Relaxed structures: GaAl3P2As2

A uniaxial stress strained GaAl3P2As2 along [001]. Positive strain is tensile. Indices refer to the conventional cell of the ordered crystal (Pm). The atoms and the rest of the lattice relaxed, so that the only stress is the imposed one.

GaAl3P2As2 (Pm), relaxed in PBEsol (VASP):
{"group": "Pm", "cell": {"a": 6.817, "b": 3.938, "c": 6.82, "beta": 109.43}, "sites": [["Al", "1a", 0.0024, 0, 0.008], ["Al", "1a", 0.4983, 0, 0.4925], ["Al", "1b", 0.9968, 0.5, 0.4924], ["As", "1a", 0.8758, 0, 0.6268], ["As", "1b", 0.375, 0.5, 0.6252], ["Ga", "1b", 0.5022, 0.5, 0.0067], ["P", "1a", 0.3751, 0, 0.1242], ["P", "1b", 0.8743, 0.5, 0.1242]]}

GaAl3P2As2 (Pm), +0.8% uniaxial strain along [001], relaxed in PBEsol (VASP):
{"group": "Pm", "cell": {"a": 6.822, "b": 3.928, "c": 6.875, "beta": 109.77}, "sites": [["Al", "1a", 0.002, 0, 0.0074], ["Al", "1a", 0.498, 0, 0.492], ["Al", "1b", 0.9966, 0.5, 0.4919], ["As", "1a", 0.8762, 0, 0.6273], ["As", "1b", 0.3754, 0.5, 0.6257], ["Ga", "1b", 0.5018, 0.5, 0.0062], ["P", "1a", 0.3753, 0, 0.1246], ["P", "1b", 0.8746, 0.5, 0.1248]]}

GaAl3P2As2 (Pm), +1.6% uniaxial strain along [001], relaxed in PBEsol (VASP):
{"group": "Pm", "cell": {"a": 6.826, "b": 3.919, "c": 6.929, "beta": 110.1}, "sites": [["Al", "1a", 0.0016, 0, 0.0068], ["Al", "1a", 0.4977, 0, 0.4915], ["Al", "1b", 0.9964, 0.5, 0.4915], ["As", "1a", 0.8767, 0, 0.6277], ["As", "1b", 0.3758, 0.5, 0.6262], ["Ga", "1b", 0.5015, 0.5, 0.0058], ["P", "1a", 0.3755, 0, 0.1251], ["P", "1b", 0.8749, 0.5, 0.1254]]}

GaAl3P2As2 (Pm), +2.4% uniaxial strain along [001], relaxed in PBEsol (VASP):
{"group": "Pm", "cell": {"a": 6.83, "b": 3.91, "c": 6.984, "beta": 110.43}, "sites": [["Al", "1a", 0.0012, 0, 0.0062], ["Al", "1a", 0.4974, 0, 0.4911], ["Al", "1b", 0.9962, 0.5, 0.4911], ["As", "1a", 0.8771, 0, 0.6281], ["As", "1b", 0.3762, 0.5, 0.6267], ["Ga", "1b", 0.5011, 0.5, 0.0054], ["P", "1a", 0.3756, 0, 0.1255], ["P", "1b", 0.8751, 0.5, 0.1259]]}

GaAl3P2As2 (Pm), +2.4% uniaxial strain along [001], other dimensions held, relaxed in PBEsol (VASP):
{"group": "Pm", "cell": {"a": 6.835, "b": 3.938, "c": 6.984, "beta": 109.86}, "sites": [["Al", "1a", 0.0013, 0, 0.0063], ["Al", "1a", 0.4975, 0, 0.4913], ["Al", "1b", 0.9962, 0.5, 0.4912], ["As", "1a", 0.8768, 0, 0.6278], ["As", "1b", 0.376, 0.5, 0.6265], ["Ga", "1b", 0.5014, 0.5, 0.0055], ["P", "1a", 0.3756, 0, 0.1256], ["P", "1b", 0.8753, 0.5, 0.1259]]}
